Relaxed structures: TaRh3

The amount of Al in TaRh3 was varied, by putting it in place of one Rh atom in cells of 36, 16 and 8 atoms. In each cell the atoms and the lattice relaxed.

TaRh3 (Pm-3m), relaxed in optB88-vdW (Quantum ESPRESSO):
{"group": "Pm-3m", "cell": {"a": 3.891}, "sites": [["Rh", "3c", 0, 0.5, 0.5], ["Ta", "1a", 0, 0, 0]]}

Al substituting for Rh in TaRh3 (Pm-3m), 3.7% Al, relaxed in r2SCAN (our DFT code):
36
Lattice="3.8276 0.0001 7.7698 -7.6579 3.8857 0.0014 -0.001 -7.7719 3.8852" pbc="T T T"
Rh -3.829 -1.935 1.947
Rh -0.001 -1.942 1.938
Rh -5.736 0.004 1.939
Rh -1.868 0.012 1.944
Rh -3.795 1.94 1.943
Ta 0.006 -3.812 3.808
Rh -1.863 -5.822 3.893
Ta -3.838 -3.893 3.898
Rh -5.792 -1.942 3.89
Rh -1.928 -1.943 3.892
Ta -3.83 0 3.886
Rh -5.732 1.943 3.88
Ta -0.008 -0.074 3.962
Al -0.001 -5.829 5.828
Rh -5.787 -3.883 5.826
Rh -1.873 -3.889 5.831
Rh 1.866 -3.898 5.827
Rh -3.864 -1.941 5.829
Rh 0 -1.944 5.833
Rh -1.924 -0.004 5.833
Rh 1.923 0.002 5.821
Rh -3.831 1.935 5.825
Ta -3.826 3.821 7.695
Rh -1.869 -5.83 7.767
Rh 1.861 -5.836 7.763
Ta -3.823 -3.879 7.759
Ta -0.006 -3.822 7.846
Rh -1.918 -1.94 7.768
Rh 1.913 -1.943 7.77
Ta -3.85 -0.008 7.774
Ta 0.018 0.008 7.768
Rh -1.914 1.94 7.774
Rh 0.002 -5.834 9.725
Rh -1.916 -3.886 9.713
Rh 1.903 -3.888 9.719
Rh -3.835 -1.938 9.702

Al substituting for Rh in TaRh3 (Pm-3m), 3.7% Al, relaxed in PBEsol (our DFT code):
36
Lattice="3.8126 0.0003 7.7327 -7.6277 3.8669 0.0014 -0.001 -7.7345 3.8666" pbc="T T T"
Rh -3.814 -1.927 1.937
Rh -0.001 -1.932 1.929
Rh -5.714 0.004 1.93
Rh -1.865 0.01 1.934
Rh -3.782 1.931 1.934
Ta 0.005 -3.796 3.793
Rh -1.862 -5.794 3.872
Ta -3.822 -3.873 3.879
Rh -5.764 -1.933 3.87
Rh -1.919 -1.934 3.873
Ta -0.007 -0.071 3.94
Ta -3.815 0 3.867
Rh -5.71 1.934 3.862
Al -0.001 -5.801 5.8
Rh -5.76 -3.866 5.798
Rh -1.87 -3.869 5.803
Rh 1.864 -3.877 5.799
Rh -3.848 -1.931 5.801
Rh 0 -1.936 5.804
Rh -1.915 -0.004 5.805
Rh 1.914 0.002 5.794
Rh -3.816 1.926 5.798
Rh -1.866 -5.802 7.731
Rh 1.86 -5.808 7.728
Ta -3.808 -3.861 7.722
Rh -1.911 -1.931 7.731
Rh 1.906 -1.933 7.733
Ta -3.833 -0.008 7.736
Ta 0.016 0.008 7.731
Rh -1.906 1.931 7.736
Ta -3.811 3.805 7.661
Ta -0.006 -3.805 7.806
Rh 0.002 -5.805 9.676
Rh -1.909 -3.867 9.667
Rh 1.897 -3.869 9.672
Rh -3.819 -1.929 9.658

Al substituting for Rh in TaRh3 (Pm-3m), 3.7% Al, relaxed in HSE06 (our DFT code):
36
Lattice="3.8126 -0.0004 7.7389 -7.6286 3.8706 0.0015 -0.0006 -7.7408 3.8702" pbc="T T T"
Rh -3.814 -1.929 1.937
Rh -0.002 -1.928 1.931
Rh -5.711 0.003 1.934
Rh -1.86 0.013 1.935
Rh -3.779 1.929 1.933
Ta 0.006 -3.79 3.786
Rh -1.855 -5.799 3.878
Ta -3.823 -3.879 3.883
Rh -5.769 -1.933 3.876
Rh -1.921 -1.935 3.876
Ta -3.815 0 3.871
Rh -5.709 1.935 3.866
Ta -0.007 -0.08 3.953
Al -0.001 -5.806 5.805
Rh -5.763 -3.867 5.804
Rh -1.868 -3.874 5.808
Rh 1.859 -3.884 5.804
Rh -3.851 -1.929 5.808
Rh 0.001 -1.943 5.809
Rh -1.92 -0.003 5.807
Rh 1.916 0.002 5.799
Rh -3.816 1.929 5.804
Rh -1.861 -5.808 7.736
Rh 1.853 -5.813 7.732
Ta -3.807 -3.862 7.728
Rh -1.911 -1.934 7.737
Rh 1.906 -1.936 7.739
Ta -3.835 -0.009 7.747
Ta 0.018 0.009 7.733
Rh -1.906 1.933 7.743
Ta -3.81 3.8 7.66
Ta -0.007 -3.801 7.82
Rh 0.002 -5.813 9.68
Rh -1.909 -3.871 9.675
Rh 1.895 -3.873 9.68
Rh -3.82 -1.929 9.67

Al substituting for Rh in TaRh3 (Pm-3m), 8.33% Al, relaxed in r2SCAN (our DFT code):
{"group": "I4/mmm", "cell": {"a": 7.837, "c": 7.549}, "sites": [["Al", "2a", 0, 0, 0], ["Rh", "2b", 0, 0, 0.5], ["Rh", "4c", 0, 0.5, 0], ["Rh", "16n", 0, 0.249, 0.2436], ["Ta", "8h", 0.2402, 0.2402, 0.5]]}

Al substituting for Rh in TaRh3 (Pm-3m), 8.33% Al, relaxed in PBEsol (our DFT code):
{"group": "I4/mmm", "cell": {"a": 7.796, "c": 7.527}, "sites": [["Al", "2a", 0, 0, 0], ["Rh", "2b", 0, 0, 0.5], ["Rh", "4c", 0, 0.5, 0], ["Rh", "16n", 0, 0.2492, 0.2442], ["Ta", "8h", 0.2405, 0.2405, 0.5]]}

Al substituting for Rh in TaRh3 (Pm-3m), 8.33% Al, relaxed in HSE06 (our DFT code):
{"group": "I4/mmm", "cell": {"a": 7.81, "c": 7.515}, "sites": [["Al", "2a", 0, 0, 0], ["Rh", "2b", 0, 0, 0.5], ["Rh", "4c", 0, 0.5, 0], ["Rh", "16n", 0, 0.249, 0.2438], ["Ta", "8h", 0.2396, 0.2396, 0.5]]}

Al substituting for Rh in TaRh3 (Pm-3m), 16.7% Al, relaxed in r2SCAN (our DFT code):
{"group": "I4/mmm", "cell": {"a": 5.631, "c": 7.357}, "sites": [["Al", "2b", 0, 0, 0.5], ["Rh", "2a", 0, 0, 0], ["Rh", "8f", 0.25, 0.25, 0.25], ["Ta", "4c", 0, 0.5, 0]]}

Al substituting for Rh in TaRh3 (Pm-3m), 16.7% Al, relaxed in PBEsol (our DFT code):
{"group": "I4/mmm", "cell": {"a": 5.601, "c": 7.341}, "sites": [["Al", "2b", 0, 0, 0.5], ["Rh", "2a", 0, 0, 0], ["Rh", "8f", 0.25, 0.25, 0.25], ["Ta", "4c", 0, 0.5, 0]]}

Al substituting for Rh in TaRh3 (Pm-3m), 16.7% Al, relaxed in optB88-vdW (Quantum ESPRESSO):
{"group": "I4/mmm", "cell": {"a": 5.667, "c": 7.406}, "sites": [["Al", "2b", 0, 0, 0.5], ["Rh", "2a", 0, 0, 0], ["Rh", "8f", 0.25, 0.25, 0.25], ["Ta", "4c", 0, 0.5, 0]]}

Al substituting for Rh in TaRh3 (Pm-3m), 16.7% Al, relaxed in r2SCAN+SOC (VASP):
{"group": "I4/mmm", "cell": {"a": 5.637, "c": 7.374}, "sites": [["Al", "2b", 0, 0, 0.5], ["Rh", "2a", 0, 0, 0], ["Rh", "8f", 0.25, 0.25, 0.25], ["Ta", "4c", 0, 0.5, 0]]}

Al substituting for Rh in TaRh3 (Pm-3m), 16.7% Al, relaxed in HSEsol (our DFT code):
{"group": "I4/mmm", "cell": {"a": 5.575, "c": 7.279}, "sites": [["Al", "2b", 0, 0, 0.5], ["Rh", "2a", 0, 0, 0], ["Rh", "8f", 0.25, 0.25, 0.25], ["Ta", "4c", 0, 0.5, 0]]}

Al substituting for Rh in TaRh3 (Pm-3m), 16.7% Al, relaxed in HSE06 (our DFT code):
{"group": "I4/mmm", "cell": {"a": 5.616, "c": 7.321}, "sites": [["Al", "2b", 0, 0, 0.5], ["Rh", "2a", 0, 0, 0], ["Rh", "8f", 0.25, 0.25, 0.25], ["Ta", "4c", 0, 0.5, 0]]}
